Relaxed structures: Sn2Si5

One point defect at a time was put into Sn2Si5: Si vacancy (site 1 of 10); Si-on-Sn antisite (site 1 of 4); Si-on-Sn antisite (site 2 of 4). The perfect cell has 42 atoms. Its lattice was held, and the atoms relaxed.

Sn2Si5 (R3m), relaxed in r2SCAN:
{"group": "R3m", "cell": {"a": 4.077, "c": 70.198}, "sites": [["Si", "3a", 0, 0, 0.0753], ["Si", "3a", 0, 0, 0.2131], ["Si", "3a", 0, 0, 0.3579], ["Si", "3a", 0, 0, 0.4626], ["Si", "3a", 0, 0, 0.496], ["Si", "3a", 0, 0, 0.6073], ["Si", "3a", 0, 0, 0.6407], ["Si", "3a", 0, 0, 0.7521], ["Si", "3a", 0, 0, 0.7857], ["Si", "3a", 0, 0, 0.9305], ["Sn", "3a", 0, 0, 0.0381], ["Sn", "3a", 0, 0, 0.1763], ["Sn", "3a", 0, 0, 0.321], ["Sn", "3a", 0, 0, 0.8934]]}

Sn2Si5 (R3m), relaxed in PBEsol:
{"group": "R3m", "cell": {"a": 4.064, "c": 69.981}, "sites": [["Si", "3a", 0, 0, 0.0754], ["Si", "3a", 0, 0, 0.213], ["Si", "3a", 0, 0, 0.3579], ["Si", "3a", 0, 0, 0.4624], ["Si", "3a", 0, 0, 0.4958], ["Si", "3a", 0, 0, 0.6072], ["Si", "3a", 0, 0, 0.6407], ["Si", "3a", 0, 0, 0.752], ["Si", "3a", 0, 0, 0.7857], ["Si", "3a", 0, 0, 0.9306], ["Sn", "3a", 0, 0, 0.0383], ["Sn", "3a", 0, 0, 0.1762], ["Sn", "3a", 0, 0, 0.3211], ["Sn", "3a", 0, 0, 0.8934]]}

A neutral Si vacancy (site 1 of 10) in Sn2Si5 (R3m), 42-atom cell, relaxed in r2SCAN:
41
Lattice="-6.1159 -3.531 0 6.1159 -3.531 0 2.0386 1.177 23.3994" pbc="T T T"
Sn 4.08 -2.352 0.525
Sn 2.039 -5.883 0.85
Sn 0.002 -2.354 0.85
Si -0.062 -4.744 1.762
Si 4.079 -4.634 1.758
Si 2.104 -1.213 1.758
Si -0.011 -4.715 4.119
Si 4.078 -4.693 4.116
Si 2.053 -1.184 4.116
Si -2.038 -3.526 4.834
Si 2.037 -3.532 4.834
Si 0.004 -0.002 4.834
Sn -2.039 -3.528 7.454
Sn 2.037 -3.532 7.454
Sn 0.003 -0.002 7.454
Si 2.038 -5.884 8.433
Si 0 -2.355 8.433
Si 4.079 -2.353 8.428
Sn 2.036 -5.884 11.029
Sn 0 -2.356 11.029
Sn 4.079 -2.353 11.025
Si -0.001 -4.709 12.014
Si 4.077 -4.707 12.001
Si 2.039 -1.178 12.001
Si -0.001 -4.709 14.374
Si -2.039 -1.177 14.356
Si 2.039 -1.177 14.356
Si -2.047 -3.526 15.087
Si 2.046 -3.527 15.086
Si 0 -0.01 15.087
Si -2.041 -3.531 17.461
Si 2.038 -3.532 17.46
Si -0.001 -0.002 17.461
Si 2.019 -5.875 18.178
Si -0.001 -2.376 18.178
Si 4.093 -2.345 18.175
Sn 1.734 -5.71 20.83
Sn -0.001 -2.705 20.83
Sn 4.378 -2.181 20.825
Si -2.039 -1.177 21.656
Si 2.038 -1.177 21.656

A neutral Si vacancy (site 1 of 10) in Sn2Si5 (R3m), 42-atom cell, relaxed in PBEsol:
41
Lattice="-6.0962 -3.5196 0 6.0962 -3.5196 0 2.0321 1.1732 23.3269" pbc="T T T"
Sn 4.066 -2.345 0.4
Sn 2.032 -5.865 0.832
Sn 0.001 -2.347 0.832
Si -0.089 -4.744 1.733
Si 4.065 -4.589 1.73
Si 2.122 -1.224 1.73
Si -0.016 -4.702 4.089
Si 4.065 -4.673 4.086
Si 2.049 -1.182 4.086
Si -2.032 -3.512 4.8
Si 2.027 -3.522 4.8
Si 0.006 -0.004 4.8
Sn -2.033 -3.514 7.417
Sn 2.029 -3.521 7.416
Sn 0.004 -0.004 7.417
Si 2.03 -5.865 8.409
Si 0 -2.348 8.409
Si 4.066 -2.346 8.397
Sn 2.029 -5.864 10.999
Sn 0 -2.35 10.999
Sn 4.067 -2.345 10.99
Si -0.002 -4.694 11.996
Si 4.064 -4.691 11.979
Si 2.033 -1.174 11.979
Si 4.064 -4.692 14.334
Si 2.033 -1.174 14.334
Si -0.001 -4.693 14.356
Si -2.041 -3.514 15.059
Si 2.041 -3.515 15.059
Si 0 -0.011 15.059
Si -2.034 -3.519 17.433
Si 2.032 -3.519 17.433
Si 0 -0.002 17.433
Si 2.014 -5.856 18.144
Si 0 -2.367 18.144
Si 4.081 -2.337 18.141
Sn 1.701 -5.675 20.791
Sn 0 -2.729 20.791
Sn 4.392 -2.157 20.787
Si -2.033 -1.173 21.572
Si 2.032 -1.174 21.572

A neutral Si-on-Sn antisite (site 1 of 4) in Sn2Si5 (R3m), 42-atom cell, relaxed in r2SCAN:
42
Lattice="-6.1159 -3.531 0 6.1159 -3.531 0 2.0386 1.177 23.3994" pbc="T T T"
Sn -4.054 -2.367 0.8
Sn -0.023 -2.367 0.801
Sn 4.077 -2.327 0.8
Si 0.014 -4.717 1.771
Si 4.077 -4.691 1.771
Si 2.024 -1.185 1.77
Si 0.008 -4.713 4.129
Si 4.077 -4.699 4.129
Si 2.031 -1.182 4.128
Si -2.038 -3.531 4.836
Si 2.038 -3.531 4.857
Si 0 -0.001 4.857
Sn -2.037 -3.53 7.463
Sn 2.037 -3.53 7.477
Sn 0 -0.002 7.477
Si -4.075 -2.355 8.436
Si -0.002 -2.355 8.446
Si 4.077 -2.351 8.436
Sn -4.076 -2.355 11.035
Sn -0.001 -2.355 11.049
Sn 4.077 -2.353 11.035
Si 0.001 -4.714 12.009
Si 4.073 -4.704 12.009
Si 2.042 -1.175 12.009
Si 0 -4.715 14.366
Si 4.072 -4.705 14.366
Si 2.044 -1.174 14.366
Si -2.026 -3.524 15.093
Si 2.026 -3.524 15.094
Si 0 -0.015 15.094
Si -2.027 -3.524 17.466
Si 2.027 -3.524 17.466
Si 0 -0.013 17.466
Si -4.077 -2.354 18.137
Si 4.077 -2.354 18.137
Si 0 -2.354 18.293
Sn -4.077 -2.354 20.732
Si 0 -2.354 20.726
Sn 4.077 -2.354 20.732
Si 0 -4.549 21.592
Si -1.901 -1.257 21.592
Si 1.901 -1.257 21.593

A neutral Si-on-Sn antisite (site 1 of 4) in Sn2Si5 (R3m), 42-atom cell, relaxed in PBEsol:
42
Lattice="-6.0962 -3.5196 0 6.0962 -3.5196 0 2.0321 1.1732 23.3269" pbc="T T T"
Sn -4.04 -2.36 0.791
Sn -0.024 -2.36 0.792
Sn 4.064 -2.319 0.791
Si 0.016 -4.702 1.765
Si 4.064 -4.674 1.765
Si 2.017 -1.182 1.765
Si 0.009 -4.698 4.118
Si 4.064 -4.683 4.118
Si 2.024 -1.178 4.117
Si -2.031 -3.519 4.813
Si 2.031 -3.519 4.838
Si 0 -0.001 4.838
Sn -2.03 -3.518 7.431
Sn 2.03 -3.518 7.448
Sn 0 -0.003 7.448
Si -4.061 -2.348 8.413
Si -0.003 -2.348 8.426
Si 4.064 -2.343 8.413
Sn -4.062 -2.347 11.002
Sn -0.002 -2.347 11.02
Sn 4.064 -2.344 11.002
Si 0.001 -4.7 11.982
Si 4.059 -4.688 11.982
Si 2.037 -1.171 11.982
Si 0 -4.701 14.335
Si 4.057 -4.688 14.335
Si 2.038 -1.17 14.335
Si -2.019 -3.512 15.048
Si 2.019 -3.512 15.049
Si 0 -0.015 15.049
Si -2.019 -3.512 17.415
Si 2.019 -3.512 17.416
Si 0 -0.015 17.416
Si -4.064 -2.347 18.072
Si 4.064 -2.346 18.072
Si 0 -2.346 18.231
Sn -4.064 -2.347 20.66
Si 0 -2.346 20.652
Sn 4.064 -2.346 20.66
Si 0 -4.533 21.52
Si -1.894 -1.253 21.52
Si 1.894 -1.253 21.521

A neutral Si-on-Sn antisite (site 2 of 4) in Sn2Si5 (R3m), 42-atom cell, relaxed in r2SCAN:
42
Lattice="-6.1159 -3.531 0 6.1159 -3.531 0 2.0386 1.177 23.3994" pbc="T T T"
Sn -4.076 -2.355 0.871
Sn -0.001 -2.355 0.889
Sn 4.077 -2.353 0.871
Si 0.001 -4.715 1.846
Si 4.072 -4.704 1.846
Si 2.044 -1.174 1.846
Si 0 -4.715 4.204
Si 4.071 -4.704 4.204
Si 2.044 -1.174 4.204
Si -2.024 -3.522 4.925
Si 2.024 -3.522 4.926
Si 0 -0.017 4.926
Sn -2.003 -3.51 7.548
Sn 2.003 -3.51 7.548
Sn 0 -0.041 7.548
Si -4.077 -2.354 8.442
Si 4.077 -2.354 8.442
Si 0 -2.354 8.655
Sn -4.077 -2.354 11.02
Sn 4.077 -2.354 11.02
Si 0 -2.354 11.06
Si 0 -4.561 11.901
Si -1.912 -1.25 11.901
Si 1.912 -1.25 11.901
Si 0 -4.684 14.264
Si -2.018 -1.189 14.264
Si 2.018 -1.189 14.264
Si -2.046 -3.535 14.993
Si 2.047 -3.536 14.993
Si 6.116 -3.522 14.993
Si -2.046 -3.535 17.366
Si 2.046 -3.536 17.366
Si 6.116 -3.522 17.366
Si -4.077 -2.355 18.095
Si 0.001 -2.354 18.075
Si 4.076 -2.354 18.095
Sn -4.077 -2.357 20.714
Sn 0.002 -2.353 20.701
Sn 4.075 -2.353 20.714
Si 0 -4.706 21.672
Si -2.037 -1.178 21.672
Si 2.037 -1.178 21.684

A neutral Si-on-Sn antisite (site 2 of 4) in Sn2Si5 (R3m), 42-atom cell, relaxed in PBEsol:
42
Lattice="-6.0962 -3.5196 0 6.0962 -3.5196 0 2.0321 1.1732 23.3269" pbc="T T T"
Sn -4.063 -2.347 0.862
Sn -0.001 -2.347 0.883
Sn 4.064 -2.345 0.862
Si 0.001 -4.701 1.845
Si 4.057 -4.688 1.845
Si 2.038 -1.17 1.845
Si 0 -4.701 4.198
Si 4.057 -4.688 4.198
Si 2.039 -1.169 4.198
Si -2.016 -3.511 4.91
Si 2.017 -3.511 4.911
Si 0 -0.018 4.911
Sn -1.994 -3.498 7.522
Sn 1.994 -3.498 7.523
Sn 0 -0.044 7.523
Si -4.064 -2.347 8.421
Si 4.064 -2.346 8.421
Si 0 -2.346 8.636
Sn -4.064 -2.347 10.993
Si 0 -2.346 11.031
Sn 4.064 -2.346 10.993
Si 0 -4.546 11.871
Si -1.905 -1.246 11.871
Si 1.905 -1.247 11.872
Si 0 -4.669 14.229
Si -2.012 -1.185 14.229
Si 2.012 -1.185 14.23
Si -2.041 -3.525 14.944
Si 2.041 -3.525 14.944
Si 6.096 -3.509 14.944
Si -2.04 -3.524 17.311
Si 2.04 -3.525 17.311
Si 6.096 -3.51 17.311
Si -4.064 -2.348 18.028
Si 0.001 -2.346 18.005
Si 4.063 -2.346 18.028
Sn -4.064 -2.35 20.637
Sn 0.003 -2.345 20.621
Sn 4.061 -2.345 20.637
Si 0 -4.69 21.6
Si -2.029 -1.175 21.6
Si 2.029 -1.175 21.616
